Orthorhombic CrBiO4 from first principles

CrBiO4 was modelled from CrVO4 (Cmcm) by replacing V by Bi.

The geometry is from PBE (VASP, 520 eV cutoff) under symmetry constraints. Single-point runs followed with r2SCAN (VASP). Values from the machine-learned potential SevenNet-0 follow a separate relaxation.

Computing times, on virtual CPUs of a shared server
Method | k-points | Work | Runs | Total CPU time
PBE (VASP) | 7×7×5 | 5 cells of 12 atoms, relaxed | 41 | 6.1 h
r2SCAN (VASP) | 7×7×5 | 5 cells of 12 atoms, fixed geometry | 5 | 2.1 h
SevenNet-0 | n/a | 5 cells of 12 atoms, relaxed, some with phonons and elastic constants | 135 | 1.1 min
This crystal was computed as one of a series. A total includes any relaxation, mostly from another method's geometry, and further runs for band edges, spin states, other properties or references, whose cells and meshes can differ.

The cell's proportions changed by 30% as it relaxed. A machine-learned potential finds that this structure, once disturbed, distorts and gains at least 127 meV per atom. PBE often misses the gap of magnetic compounds like this one. The density of states is a broadened average over interpolated bands, and can be 20% or more from the value at the Fermi level itself. The spins were started parallel, and another order may lie lower.

Formation energy (eV/atom): PBE gives −1.354
Spin moment per atom (μB): PBE gives 0.17, r2SCAN gives 0.17
Volume per atom (Å³): PBE gives 13.21, SevenNet-0 gives 13.21
Density of states within 0.4 eV of E_F (states/eV per atom): PBE gives 0.31, r2SCAN gives 0.25

It has no band gap in PBE, and the states at the Fermi level are mainly Cr d and O p.

At 0 K, SevenNet-0 finds it unstable, with imaginary vibration at the zone centre (down to 143i cm⁻¹).

data_CrBiO4
_symmetry_space_group_name_H-M 'Cmcm'
_symmetry_Int_Tables_number 63
_cell_length_a 5.279
_cell_length_b 10.259
_cell_length_c 5.853
_cell_angle_alpha 90
_cell_angle_beta 90
_cell_angle_gamma 90
loop_
_atom_site_label
_atom_site_fract_x
_atom_site_fract_y
_atom_site_fract_z
O1 0.2376 0.0065 0.25
O2 0 0.1755 0.5243
Bi1 0 0.3253 0.25
Cr1 0 0 0